Relaxed structures: BaSnO2S

In BaSnO2S, every S atom was replaced by Se or Te. Each began in the structure of BaSnO2S, and the atoms and the lattice relaxed within its symmetry.

BaSnO2Se (P4/mmm), held on the lattice of BaSnO2S, relaxed in PBE:
{"group": "P4/mmm", "cell": {"a": 4.274, "c": 5.062}, "sites": [["Ba", "1d", 0.5, 0.5, 0.5], ["O", "2f", 0, 0.5, 0], ["Se", "1b", 0, 0, 0.5], ["Sn", "1a", 0, 0, 0]]}
